Orthorhombic Na4SeSO8 from first principles

Na4SeSO8 was built from Na2SO4 (Fddd) by replacing 50% of the S by Se in an ordered pattern.

Structure relaxed by LDA in the program Quantum ESPRESSO. Also run on that structure: the hybrid HSE06@PBE (GPAW) and mBJ (VASP). Relaxed separately: the machine-learned potential MACE-MPA-0.

Computing times, on virtual CPUs of a shared server
Method | k-points | One run
LDA (Quantum ESPRESSO) | 5×5×5 | 3.5 min on 2 CPUs
mBJ (VASP) | 5×5×5 | not given
HSE06@PBE (GPAW) | 3×3×3 | not given
MACE-MPA-0 | n/a | under 1 s on 1 CPU
One run is the wall time to compute the 14-atom cell from scratch, at fixed geometry with those k-points, plus any analysis of its bands, orbitals and charges, which differs between methods.

The formation energy's elemental references include the S8 molecule.

Property | Method and value
Band gap (eV) | LDA gives 3.84, HSE06@PBE gives 6.03, mBJ gives 7.05
Formation energy (eV/atom) | LDA gives −1.865, MACE-MPA-0 gives −1.733
Volume per atom (Å³) | LDA gives 12.56, MACE-MPA-0 gives 14.04
Bulk modulus (GPa) | MACE-MPA-0 gives 38
Harmonic-mean electron mass (m_e) | LDA gives 0.650

In LDA the valence edge is mainly O p.

At 0 K, MACE-MPA-0 finds no imaginary vibration in a supercell of 28 atoms. Its LDA energy of mixing from Na2SO4 and Na2SeO4 in the Fddd structure is +4 meV/atom.

The crystal is orthorhombic (F222). Its primitive cell in extended XYZ format, in Å:
14
Lattice="0 4.8702 6.1239 2.9471 0 6.1239 2.9471 4.8702 0" pbc="T T T"
O 5.272 8.187 10.027
O 5.272 6.423 8.345
O 3.569 8.187 8.345
O 3.569 6.423 10.027
O 1.997 3.874 5.218
O 1.997 5.866 7.03
O 3.897 5.866 5.218
O 3.897 3.874 7.03
Na 2.947 7.944 6.124
Na 2.947 1.797 6.124
Na 1.474 0.638 3.062
Na 1.474 4.233 3.062
Se 2.947 4.87 6.124
S 4.421 7.305 9.186

Na has 6 O at 2.25 to 2.50 Å; Se has 4 O at 1.65 Å; S has 4 O at 1.49 Å.